Relaxed structures: AgGaO2

The amount of Br in AgGaO2 was varied, by putting it in place of one O atom in cells of 28, 16 and 8 atoms. In each cell the atoms and the lattice relaxed.

Br substituting for O in AgGaO2 (R-3m), 7.14% Br, relaxed in r2SCAN (VASP):
{"group": "R3", "cell": {"a": 7.998, "c": 19.528}, "sites": [["Ag", "3a", 0, 0, 0.9726], ["Ag", "9b", 0.0467, 0.8089, 0.6693], ["Ag", "9b", 0.1492, 0.4342, 0.0026], ["Br", "3a", 0, 0, 0.0907], ["Ga", "3a", 0, 0, 0.5032], ["Ga", "9b", 0.0532, 0.7922, 0.1787], ["Ga", "9b", 0.1354, 0.4282, 0.4941], ["O", "3a", 0, 0, 0.8718], ["O", "9b", 0.0403, 0.7984, 0.7803], ["O", "9b", 0.0611, 0.8205, 0.5582], ["O", "9b", 0.1487, 0.4318, 0.8857], ["O", "9b", 0.1489, 0.4315, 0.1183]]}

Br substituting for O in AgGaO2 (R-3m), 7.14% Br, relaxed in PBEsol (VASP):
{"group": "R3", "cell": {"a": 7.99, "c": 19.336}, "sites": [["Ag", "3a", 0, 0, 0.0267], ["Ag", "9b", 0.0491, 0.2334, 0.6641], ["Ag", "9b", 0.1426, 0.7145, 0.9976], ["Br", "3a", 0, 0, 0.9082], ["Ga", "3a", 0, 0, 0.4973], ["Ga", "9b", 0.0406, 0.2384, 0.1731], ["Ga", "9b", 0.1257, 0.7197, 0.4873], ["O", "3a", 0, 0, 0.1281], ["O", "9b", 0.05, 0.2356, 0.7795], ["O", "9b", 0.0508, 0.2356, 0.5496], ["O", "9b", 0.1316, 0.7078, 0.8871], ["O", "9b", 0.1545, 0.7281, 0.1082]]}

Br substituting for O in AgGaO2 (R-3m), 12.5% Br, relaxed in r2SCAN (VASP):
{"group": "R3m", "cell": {"a": 6.053, "c": 20.726}, "sites": [["Ag", "3a", 0, 0, 0.979], ["Ag", "9b", 0.167, 0.3339, 0.3373], ["Br", "3a", 0, 0, 0.0901], ["Ga", "3a", 0, 0, 0.4996], ["Ga", "9b", 0.0137, 0.5068, 0.5069], ["O", "3a", 0, 0, 0.8837], ["O", "9b", 0.0094, 0.5047, 0.8841], ["O", "9b", 0.1685, 0.3371, 0.4542]]}

Br substituting for O in AgGaO2 (R-3m), 12.5% Br, relaxed in PBEsol (VASP):
{"group": "R3m", "cell": {"a": 6.044, "c": 20.487}, "sites": [["Ag", "3a", 0, 0, 0.0207], ["Ag", "9b", 0.0002, 0.5001, 0.9964], ["Br", "3a", 0, 0, 0.9094], ["Ga", "3a", 0, 0, 0.5008], ["Ga", "9b", 0.1731, 0.3462, 0.8263], ["O", "3a", 0, 0, 0.1164], ["O", "9b", 0.0032, 0.5016, 0.8803], ["O", "9b", 0.1708, 0.3417, 0.4479]]}

Br substituting for O in AgGaO2 (R-3m), 25% Br, relaxed in r2SCAN (VASP):
8
Lattice="-3.1317 0 0 1.5658 -2.7121 0 0 1.8081 13.9824" pbc="T T T"
Br 0 0 2.198
Ga -1.566 -0.904 4.174
O 0 -1.808 4.979
Ag -1.566 0.904 7.227
O -1.566 0.904 9.323
Ga 0 0 10.318
O -1.566 -0.904 11.249
Ag -1.566 -0.904 13.452

Br substituting for O in AgGaO2 (R-3m), 25% Br, relaxed in PBEsol (VASP):
8
Lattice="-3.1237 0 0 1.5618 -2.7052 0 0 1.8034 13.7817" pbc="T T T"
Br 0 0 2.085
Ga -1.562 -0.902 4.097
O 0 -1.803 4.935
Ag -1.562 0.902 7.116
O -1.562 0.902 9.195
Ga 0 0 10.183
O -1.562 -0.902 11.125
Ag -1.562 -0.902 13.28
